Relaxed structures: Pd5InAs

In Pd5InAs, one As atom in 4 was replaced by Ga or Sb. All runs used one cell of 28 atoms, in which the atoms and the lattice relaxed.

Pd5InAs (P4/mmm), relaxed in PBE (VASP):
{"group": "P4/mmm", "cell": {"a": 4.05, "c": 7.087}, "sites": [["As", "1b", 0, 0, 0.5], ["In", "1c", 0.5, 0.5, 0], ["Pd", "1a", 0, 0, 0], ["Pd", "4i", 0, 0.5, 0.2887]]}

Ga substituting for As in Pd5InAs (P4/mmm), 1 in 4, relaxed in PBE (VASP):
{"group": "I4/mmm", "cell": {"a": 8.109, "c": 14.141}, "sites": [["As", "2b", 0, 0, 0.5], ["As", "4c", 0, 0.5, 0], ["Ga", "2a", 0, 0, 0], ["In", "8f", 0.25, 0.25, 0.25], ["Pd", "4d", 0, 0.5, 0.25], ["Pd", "4e", 0, 0, 0.2482], ["Pd", "16n", 0, 0.2491, 0.3943], ["Pd", "16n", 0, 0.2518, 0.1065]]}

Sb substituting for As in Pd5InAs (P4/mmm), 1 in 4, relaxed in PBE (VASP):
{"group": "I4/mmm", "cell": {"a": 8.147, "c": 14.264}, "sites": [["As", "2b", 0, 0, 0.5], ["As", "4c", 0, 0.5, 0], ["In", "8f", 0.25, 0.25, 0.25], ["Pd", "4d", 0, 0.5, 0.25], ["Pd", "4e", 0, 0, 0.2498], ["Pd", "16n", 0, 0.2488, 0.3945], ["Pd", "16n", 0, 0.2566, 0.1098], ["Sb", "2a", 0, 0, 0]]}
